Ni4SiAs8 (I41/a)

The starting structure is that of Cu4SiP8 (I41/a), with Cu replaced by Ni, and P replaced by As.

VASP relaxed the atoms and the lattice in PBE, with PBE PAW potentials (Si, Ni_pv, As), a 520 eV cutoff, Gaussian smearing of 0.1 eV and 5×5×5 k-points along the computed cell's own vectors. The spins are collinear and spin–orbit coupling is left out, so no moment has an orbital part. An atom's moment is the part within a sphere round it, so the atoms' moments needn't add up to the cell's.

Computing times, on virtual CPUs of a shared server
Method | k-points | Work | Runs | Total CPU time
PBE (VASP) | 5×5×5 | 1 cell of 26 atoms, relaxed | 4 | 10 h
A total includes any relaxation, mostly from another method's geometry, and further runs for band edges, spin states, other properties or references, whose cells and meshes can differ.

The atoms moved far, or the cell changed much in shape, as it relaxed. So its bonds may not be those of the starting structure. The PBE formation energy is against the pure elements, each relaxed by the same method, and has no fitted corrections. In a test on known compounds, such values lay typically 0.05 eV per atom from measured enthalpies, and over 0.18 in one case of ten. It doesn't show whether the crystal is stable against other compounds.

Property | Method and value
Net spin moment of the 26-atom cell | PBE gives 0.00 μB
Formation energy | PBE gives −0.056 eV/atom
Volume | PBE gives 17.11 Å³ per atom

In PBE the state given has no atom with a moment of 0.1 μB or more, and no gap or one of under 0.1 eV. Its spins started with sizes of 1.5 μB on Ni. The crystal was first relaxed from a start with parallel spins, and two other patterns of signs were then tried at that geometry. Both ended with much the same moments as the first. An order that wasn't tried may lie lower. The relaxation kept the symmetry of the atoms and their starting spins. Any distortions of under 0.02 Å were then averaged out.

The crystal is tetragonal, I41/a (No. 88, origin choice 1), with a = 11.599 Å, c = 6.614 Å. These and the sites are of the conventional cell, and the computed one has 26 atoms.

Element | Site | Position | Spin moment in PBE (μB)
Si | 4a | 0, 0, 0 | 0.00
Ni | 16f | 0.1695, 0.0353, 0.5048 | 0.00
As | 16f | 0.1355, 0.4065, 0.0337 | 0.00
As | 16f | 0.2846, 0.1370, 0.0578 | 0.00